Crystal record: IrRhPt2O8 (Pmmm)

This crystal was modelled from RhPtO4 (Pmmm; itself made from RhO2 by substitution) by replacing 50% of the Rh by Ir in an ordered pattern.

How was it computed?
The geometry is from PBE (VASP, 520 eV cutoff) under symmetry constraints. Single-point runs followed with r2SCAN (VASP). Values from the machine-learned potential MACE-MPA-0 follow a separate relaxation.

Computing times, on virtual CPUs of a shared server
Method | k-points | One run
PBE (VASP) | 10×5×5 | 3.2 min on 2 CPUs
r2SCAN (VASP) | 10×5×5 | 3 min on 6 CPUs
MACE-MPA-0 | n/a | under 1 s on 1 CPU
One run is the wall time to compute the 12-atom cell from scratch, at fixed geometry with those k-points, plus any analysis of its bands, orbitals and charges, which differs between methods.

A machine-learned potential finds that this structure, once disturbed, distorts and gains at least 10 meV per atom. The density of states is a broadened average over interpolated bands, and can be 20% or more from the value at the Fermi level itself.

Where are the atoms?
The crystal is orthorhombic (Pmmm). Its primitive cell in JSON:
{"lattice_angstrom": [[-3.1908, 0.0, 0.0], [0.0, -6.4507, 0.0], [0.0, 0.0, 6.4407]], "species": ["O", "O", "O", "O", "O", "O", "O", "O", "Ir", "Rh", "Pt", "Pt"], "fractional": [[0.0, 0.0, 0.6947], [0.5, 0.6919, 0.5], [0.5, 0.3081, 0.5], [0.0, 0.0, 0.3053], [0.0, 0.5, 0.1912], [0.5, 0.1896, 0.0], [0.5, 0.8104, 0.0], [0.0, 0.5, 0.8088], [0.0, 0.0, 0.0], [0.5, 0.0, 0.5], [0.0, 0.5, 0.5], [0.5, 0.5, 0.0]]}

What does the calculation predict?
Property | Method and value
Formation energy (eV/atom) | PBE gives −0.644, MACE-MPA-0 gives −0.779
Volume per atom (Å³) | PBE gives 11.05, MACE-MPA-0 gives 11.18
Density of states within 0.4 eV of E_F (states/eV per atom) | PBE gives 0.53, r2SCAN gives 0.47

It has no band gap in PBE, and the states at the Fermi level are mainly O p, Pt d and Ir d.

What is known of its stability?
At 0 K, MACE-MPA-0 finds it unstable, with imaginary vibration at the zone centre (down to 79i cm⁻¹).